Relaxed structures: Sr2NbN3

In Sr2NbN3, one Nb atom in 4 was replaced by Hf, Ta or Ir. All runs used one cell of 24 atoms, in which the atoms and the lattice relaxed.

Sr2NbN3 (C2/c), relaxed in r2SCAN+D3(BJ)-ATM:
{"group": "C2/c", "cell": {"a": 5.994, "b": 11.201, "c": 12.525, "beta": 92.65}, "sites": [["N", "4e", 0, 0.0015, 0.75], ["N", "4e", 0, 0.4106, 0.75], ["N", "8f", 0.1664, 0.3377, 0.3746], ["N", "8f", 0.21, 0.093, 0.0399], ["Nb", "8f", 0.2329, 0.499, 0.3369], ["Sr", "8f", 0.2309, 0.1159, 0.4227], ["Sr", "8f", 0.2399, 0.2021, 0.8572]]}

Hf substituting for Nb in Sr2NbN3 (C2/c), 1 in 4, spin-polarized, relaxed in HSE06:
24
Lattice="6.0354 -0.0053 -0.0087 3.0127 5.6243 -0.0133 -0.6056 -0.0195 12.635" pbc="T T T"
N 1.226 1.02 0.495
Sr 4.643 1.306 0.958
Sr 7.601 3.34 1.647
N 5.083 3.848 1.597
Nb 1.514 0.002 2.056
N 2.772 1.108 3.124
N 2.84 5.477 3.081
Hf 4.153 -0.002 4.203
Sr 4.119 3.329 4.541
N 6.68 3.725 4.869
Sr 1.062 1.236 5.38
N 4.469 1.085 5.798
N 3.924 4.577 6.854
Sr 7.342 4.306 7.32
N 1.624 1.802 7.92
Sr 4.195 2.242 8.056
Nb 1.218 0.007 8.395
N -0.432 0.013 9.477
N 5.609 4.665 9.454
Nb 3.958 0.002 10.565
Sr 0.979 2.236 10.822
N 3.526 1.785 11.082
Sr 3.888 4.311 11.651
N 7.256 4.53 12.047

Hf substituting for Nb in Sr2NbN3 (C2/c), 1 in 4, spin-polarized, relaxed in PBEsol:
24
Lattice="5.99 0.0063 -0.019 3.0008 5.5907 -0.0078 -0.6229 0.0033 12.523" pbc="T T T"
N 1.197 1.029 0.476
Sr 4.606 1.296 0.948
N 5.047 3.797 1.505
Sr 7.537 3.319 1.709
Nb 4.531 5.583 2.019
N 2.806 1.104 3.072
N 2.879 5.448 3.082
Hf 7.151 5.572 4.168
Sr 4.159 3.33 4.505
N 6.65 3.718 4.772
Sr 1.105 1.279 5.298
N 4.46 1.1 5.79
N 3.864 4.579 6.771
Sr 7.247 4.305 7.22
N 1.638 1.823 7.837
Sr 4.156 2.276 8.02
Nb 1.179 0.033 8.32
N 5.515 0.069 9.376
N 5.519 4.587 9.38
Nb 3.863 0.027 10.458
Sr 0.908 2.262 10.743
N 3.416 1.813 10.983
Sr 3.802 4.304 11.534
N 7.184 4.548 11.968

Hf substituting for Nb in Sr2NbN3 (C2/c), 1 in 4, spin-polarized, relaxed in r2SCAN:
24
Lattice="6.0367 -0.0018 -0.0141 3.0166 5.6332 -0.0122 -0.6171 -0.0114 12.6348" pbc="T T T"
N 1.225 1.027 0.486
Sr 4.637 1.307 0.959
N 5.076 3.838 1.581
Sr 7.602 3.345 1.679
Nb 1.522 0.002 2.054
N 2.794 1.112 3.116
N 2.86 5.498 3.094
Hf 4.163 -0.005 4.205
Sr 4.138 3.344 4.534
N 6.691 3.746 4.833
Sr 1.084 1.256 5.363
N 4.471 1.093 5.809
N 3.921 4.591 6.841
Sr 7.322 4.318 7.304
N 1.625 1.818 7.92
Sr 4.195 2.266 8.077
Nb 1.205 0.012 8.393
N 5.582 0.018 9.459
N 5.588 4.647 9.458
Nb 3.934 0.007 10.56
Sr 0.951 2.255 10.821
N 3.502 1.804 11.072
Sr 3.87 4.322 11.646
N 7.244 4.552 12.061

Hf substituting for Nb in Sr2NbN3 (C2/c), 1 in 4, spin-polarized, relaxed in r2SCAN+D3(BJ)-ATM:
24
Lattice="6.0086 -0.003 -0.0217 3.0014 5.6155 -0.0168 -0.6302 -0.0129 12.5885" pbc="T T T"
N 1.222 1.026 0.475
Sr 4.609 1.305 0.95
N 5.054 3.823 1.575
Sr 7.572 3.333 1.67
Nb 1.515 0.006 2.044
N 2.778 1.127 3.101
N 2.842 5.487 3.078
Hf 4.136 -0.006 4.185
Sr 4.105 3.329 4.506
N 6.65 3.727 4.798
Sr 1.078 1.251 5.34
N 4.44 1.085 5.79
N 3.892 4.574 6.802
Sr 7.272 4.3 7.265
N 1.609 1.814 7.892
Sr 4.172 2.261 8.051
Nb 1.191 0.008 8.359
N 5.544 0.011 9.417
N 5.549 4.608 9.415
Nb 3.899 0.002 10.517
Sr 0.923 2.251 10.772
N 3.469 1.8 11.021
Sr 3.842 4.305 11.597
N 7.192 4.537 12.015

Ta substituting for Nb in Sr2NbN3 (C2/c), 1 in 4, relaxed in HSE06:
24
Lattice="6.0188 0.0063 0.0167 3.0152 5.6187 0.0132 -0.5514 0.0102 12.5464" pbc="T T T"
N 1.24 1.041 0.525
Sr 4.595 1.304 0.977
N 4.937 3.806 1.576
Sr 7.486 3.358 1.793
Nb 4.525 5.596 2.059
N 2.877 0.94 3.137
N 2.876 5.6 3.149
Ta 7.251 5.613 4.245
Sr 4.29 3.377 4.531
N 6.833 3.808 4.729
Sr 1.153 1.313 5.316
N 4.502 1.071 5.766
N 3.982 4.587 6.817
Sr 7.335 4.334 7.268
N 1.652 1.823 7.855
Sr 4.205 2.267 8.054
Nb 1.235 0.028 8.33
N 5.604 0.037 9.43
N 5.61 4.677 9.436
Nb 3.953 0.032 10.513
Sr 0.991 2.271 10.772
N 3.535 1.825 10.995
Sr 3.881 4.327 11.588
N 7.24 4.589 12.052

Ta substituting for Nb in Sr2NbN3 (C2/c), 1 in 4, relaxed in PBEsol:
24
Lattice="5.9767 0.0061 0.0019 2.994 5.5772 0.0048 -0.5781 0.008 12.4604" pbc="T T T"
N 1.213 1.034 0.501
Sr 4.565 1.291 0.962
N 4.936 3.766 1.54
Sr 7.448 3.322 1.772
Nb 4.501 5.557 2.039
N 2.851 1.004 3.11
N 2.849 5.539 3.122
Ta 7.179 5.574 4.193
Sr 4.229 3.338 4.477
N 6.737 3.772 4.69
Sr 1.129 1.299 5.272
N 4.474 1.059 5.732
N 3.92 4.549 6.739
Sr 7.268 4.303 7.201
N 1.658 1.819 7.781
Sr 4.174 2.261 7.997
Nb 1.218 0.023 8.272
N 5.541 0.054 9.35
N 5.547 4.57 9.355
Nb 3.887 0.027 10.426
Sr 0.939 2.264 10.687
N 3.447 1.821 10.923
Sr 3.823 4.296 11.496
N 7.177 4.552 11.968

Ta substituting for Nb in Sr2NbN3 (C2/c), 1 in 4, relaxed in r2SCAN:
24
Lattice="6.0207 0.0059 0.011 3.0158 5.6263 0.0099 -0.5635 0.0092 12.5603" pbc="T T T"
N 1.242 1.043 0.514
Sr 4.59 1.304 0.976
N 4.938 3.802 1.58
Sr 7.495 3.356 1.801
Nb 4.526 5.607 2.06
N 2.877 0.965 3.141
N 2.872 5.615 3.153
Ta 7.247 5.624 4.241
Sr 4.278 3.373 4.518
N 6.829 3.811 4.719
Sr 1.154 1.313 5.318
N 4.498 1.066 5.777
N 3.979 4.591 6.806
Sr 7.325 4.34 7.267
N 1.65 1.832 7.863
Sr 4.208 2.276 8.068
Nb 1.232 0.023 8.337
N 5.597 0.032 9.434
N 5.603 4.655 9.44
Nb 3.941 0.028 10.52
Sr 0.971 2.28 10.773
N 3.522 1.834 10.999
Sr 3.876 4.333 11.597
N 7.229 4.595 12.071

Ta substituting for Nb in Sr2NbN3 (C2/c), 1 in 4, relaxed in r2SCAN+D3(BJ)-ATM:
24
Lattice="5.9915 0.006 0.0044 3.0013 5.6079 0.0066 -0.5744 0.0093 12.518" pbc="T T T"
N 1.237 1.04 0.502
Sr 4.562 1.302 0.967
N 4.916 3.787 1.572
Sr 7.466 3.341 1.794
Nb 4.505 5.592 2.047
N 2.86 0.985 3.127
N 2.855 5.601 3.139
Ta 7.205 5.609 4.22
Sr 4.243 3.358 4.491
N 6.787 3.797 4.692
Sr 1.147 1.311 5.299
N 4.468 1.063 5.761
N 3.954 4.575 6.771
Sr 7.277 4.324 7.234
N 1.636 1.829 7.839
Sr 4.188 2.273 8.044
Nb 1.219 0.02 8.306
N 5.559 0.027 9.396
N 5.565 4.617 9.402
Nb 3.908 0.024 10.481
Sr 0.946 2.277 10.728
N 3.49 1.831 10.954
Sr 3.85 4.317 11.554
N 7.18 4.579 12.03

Ir substituting for Nb in Sr2NbN3 (C2/c), 1 in 4, relaxed in HSE06:
24
Lattice="5.8669 -0.0106 -0.0438 2.9242 5.5976 -0.0606 -0.6643 -0.0859 12.6139" pbc="T T T"
N 1.287 1.081 0.561
Sr 4.474 1.292 0.968
Sr 7.349 3.404 1.623
N 4.794 3.825 1.553
Nb 1.517 0.024 2.112
N 8.611 5.562 3.042
N 2.942 1.004 3.136
Ir 7.09 5.373 4.214
Sr 4.036 3.202 4.375
N 6.76 3.671 4.632
Sr 1.212 1.113 5.317
N 3.92 1.008 5.708
N 3.825 4.496 6.745
Sr 6.991 4.24 7.201
N 1.444 1.772 7.886
Sr 3.991 2.185 7.981
Nb 1.083 -0.039 8.35
N 5.317 -0.068 9.383
N 5.319 4.571 9.398
Nb 3.73 -0.031 10.528
Sr 0.815 2.204 10.795
N 3.35 1.767 11.009
Sr 3.69 4.256 11.621
N 6.915 4.494 11.992

Ir substituting for Nb in Sr2NbN3 (C2/c), 1 in 4, relaxed in PBEsol:
24
Lattice="5.8028 -0.0014 -0.0625 2.9012 5.5737 -0.0543 -0.6981 -0.0523 12.5013" pbc="T T T"
N 1.264 1.05 0.528
Sr 4.433 1.275 0.957
N 4.776 3.786 1.54
Sr 7.308 3.349 1.627
Nb 1.518 0.024 2.1
N 8.511 5.536 2.997
N 2.879 1.144 3.102
Ir 6.968 5.398 4.138
Sr 3.97 3.246 4.335
N 6.675 3.675 4.573
Sr 1.149 1.144 5.259
N 3.843 1.041 5.644
N 3.754 4.504 6.663
Sr 6.908 4.262 7.108
N 1.43 1.801 7.8
Sr 3.942 2.217 7.914
Nb 1.063 -0.019 8.275
N 5.237 -0.028 9.288
N 5.25 4.496 9.306
Nb 3.646 -0.011 10.423
Sr 0.754 2.228 10.688
N 3.25 1.793 10.914
Sr 3.624 4.259 11.523
N 6.821 4.496 11.903

Ir substituting for Nb in Sr2NbN3 (C2/c), 1 in 4, relaxed in r2SCAN:
24
Lattice="5.8603 -0.007 -0.0509 2.9245 5.6118 -0.0568 -0.6788 -0.0698 12.6201" pbc="T T T"
N 1.285 1.072 0.544
Sr 4.469 1.293 0.966
Sr 7.36 3.393 1.643
N 4.798 3.825 1.562
Nb 1.519 0.027 2.113
N 8.592 5.582 3.034
N 2.92 1.075 3.13
Ir 7.06 5.41 4.203
Sr 4.023 3.238 4.378
N 6.757 3.686 4.624
Sr 1.185 1.134 5.315
N 3.904 1.023 5.713
N 3.817 4.517 6.739
Sr 6.978 4.267 7.191
N 1.435 1.793 7.889
Sr 3.988 2.211 8.001
Nb 1.08 -0.032 8.353
N 8.232 5.55 9.33
N 5.312 4.563 9.401
Nb 3.714 -0.025 10.531
Sr 0.793 2.227 10.791
N 3.334 1.789 11.005
Sr 3.684 4.277 11.63
N 6.895 4.516 12.013

Ir substituting for Nb in Sr2NbN3 (C2/c), 1 in 4, relaxed in r2SCAN+D3(BJ)-ATM:
24
Lattice="5.8304 -0.0055 -0.0569 2.911 5.5972 -0.0563 -0.6885 -0.0624 12.5749" pbc="T T T"
N 1.282 1.064 0.531
Sr 4.441 1.291 0.958
Sr 7.333 3.374 1.642
N 4.776 3.811 1.56
Nb 1.512 0.028 2.104
N 5.632 -0.021 3.068
N 2.894 1.102 3.119
Ir 7.013 5.406 4.18
Sr 3.999 3.241 4.361
N 6.712 3.682 4.6
Sr 1.168 1.142 5.293
N 3.881 1.028 5.693
N 3.793 4.51 6.706
Sr 6.933 4.262 7.158
N 1.42 1.797 7.863
Sr 3.968 2.214 7.977
Nb 1.069 -0.03 8.32
N 8.184 5.535 9.292
N 5.279 4.536 9.362
Nb 3.683 -0.022 10.49
Sr 0.771 2.229 10.746
N 3.306 1.793 10.956
Sr 3.66 4.269 11.588
N 6.847 4.508 11.973
